Zr3TiC2Sn2 (P3m1)

The starting structure is a calculated one from the Open Quantum Materials Database.

Structure relaxed by r2SCAN in our DFT code. Relaxed separately: the hybrid HSE06 (our DFT code), PBEsol (our DFT code) and the machine-learned potential PET-OMAD-S.

Computing times, on virtual CPUs of a shared AMD EPYC server
Method | k-points | One run
r2SCAN (our DFT code) | 13×13×3 | 67 s on 1 CPU
r2SCAN (VASP) | 13×13×3 | not given
PBEsol (our DFT code) | 13×13×3 | 42 s on 1 CPU
mTASK (VASP) | 13×13×3 | not given
r2SCAN+SOC (our DFT code) | 13×13×3 | 2.3 min on 1 CPU
HSE06 (our DFT code) | 11×11×3 | 59 s on 6 CPUs
PET-OMAD-S | n/a | under 1 s on 1 CPU
PBEsol+DMFT (w2dynamics) | 12×12×2 | not given
One run is the wall time to compute the 8-atom cell from scratch, at fixed geometry with those k-points, plus any analysis of its bands, orbitals and charges, which differs between methods. DMFT's k-points and times are for primitive cells, which can have fewer atoms, and one run covers its bands and all the iterations of its loop.

The formation energy's elemental references include diamond-cubic C. HSE06 tends to make a metal's bands too wide and its moments too large, so a GGA is often nearer to measurement. The density of states is a broadened average over interpolated bands, and can be 20% or more from the value at the Fermi level itself. The k-mesh alone can make changes of about 3% in the density of states, so its trend here is hardly resolved.

The crystal is trigonal (P3m1). Its primitive cell in POSCAR format:
Zr3TiC2Sn2
1.0
1.6631 0 2.8806
1.6631 0 -2.8806
0 14.4299 0
C Ti Zr Sn
2 1 3 2
Direct
0.6667 0.3333 0.4256
0.6667 0.3333 0.9116
0.3333 0.6667 0.8389
0 0 0.0004
0 0 0.3379
0.3333 0.6667 0.5131
0 0 0.6821
0.3333 0.6667 0.1694

At 0 K, PBEsol finds no imaginary vibration at the zone centre.

Formation energy (eV/atom): r2SCAN gives −0.872, HSE06 gives −0.885, PBEsol gives −0.858, PET-OMAD-S gives −0.861
Volume per atom (Å³): r2SCAN gives 17.28, HSE06 gives 17.05, PBEsol gives 16.82, PET-OMAD-S gives 16.82
Bulk modulus (GPa): PBEsol gives 140, PET-OMAD-S gives 125
Density of states at E_F (states/eV per atom): r2SCAN gives 0.41, HSE06 gives 0.32, PBEsol gives 0.42
Shear modulus (GPa): PBEsol gives 90, PET-OMAD-S gives 78
Debye temperature from elasticity (K): PBEsol gives 454, PET-OMAD-S gives 424

It has no band gap in r2SCAN, and the states at the Fermi level are mainly Zr d and Ti d. It has none in HSE06 either. Dynamical mean-field theory (PBEsol+DMFT in w2dynamics; U = 3.7 eV and J = 0.57 eV on Ti d) describes the paramagnet at 600 K. Such results depend on U and J. The paramagnet is a Fermi liquid. It has a mass enhancement of 1.0 and no large unscreened d moment.